Relaxed structures: Al3B5N8

In Al3B5N8, every Al atom was replaced by Sc, In or Sb. Each began in the structure of Al3B5N8, and the atoms and the lattice relaxed within its symmetry.

Sb3B5N8 (P3m1), held on the lattice of Al3B5N8, relaxed in r2SCAN+D3(BJ):
{"group": "P3m1", "cell": {"a": 2.624, "c": 27.126}, "sites": [["B", "1a", 0, 0, 0.0597], ["B", "1a", 0, 0, 0.1738], ["B", "1a", 0, 0, 0.2878], ["B", "1a", 0, 0, 0.5597], ["B", "1a", 0, 0, 0.9458], ["N", "1b", "1/3", "2/3", 0.1743], ["N", "1b", "1/3", "2/3", 0.4629], ["N", "1b", "1/3", "2/3", 0.7458], ["N", "1b", "1/3", "2/3", 0.9463], ["N", "1c", "2/3", "1/3", 0.0602], ["N", "1c", "2/3", "1/3", 0.2881], ["N", "1c", "2/3", "1/3", 0.5614], ["N", "1c", "2/3", "1/3", 0.8435], ["Sb", "1a", 0, 0, 0.4161], ["Sb", "1a", 0, 0, 0.676], ["Sb", "1a", 0, 0, 0.7987]]}

Sb3B5N8 (P3m1), held on the lattice of Al3B5N8, relaxed in PBE+D3(BJ):
{"group": "P3m1", "cell": {"a": 2.625, "c": 27.024}, "sites": [["B", "1a", 0, 0, 0.06], ["B", "1a", 0, 0, 0.1757], ["B", "1a", 0, 0, 0.2911], ["B", "1a", 0, 0, 0.56], ["B", "1a", 0, 0, 0.9445], ["N", "1b", "1/3", "2/3", 0.1761], ["N", "1b", "1/3", "2/3", 0.4656], ["N", "1b", "1/3", "2/3", 0.7414], ["N", "1b", "1/3", "2/3", 0.945], ["N", "1c", "2/3", "1/3", 0.0604], ["N", "1c", "2/3", "1/3", 0.2913], ["N", "1c", "2/3", "1/3", 0.5619], ["N", "1c", "2/3", "1/3", 0.842], ["Sb", "1a", 0, 0, 0.4166], ["Sb", "1a", 0, 0, 0.6726], ["Sb", "1a", 0, 0, 0.7958]]}
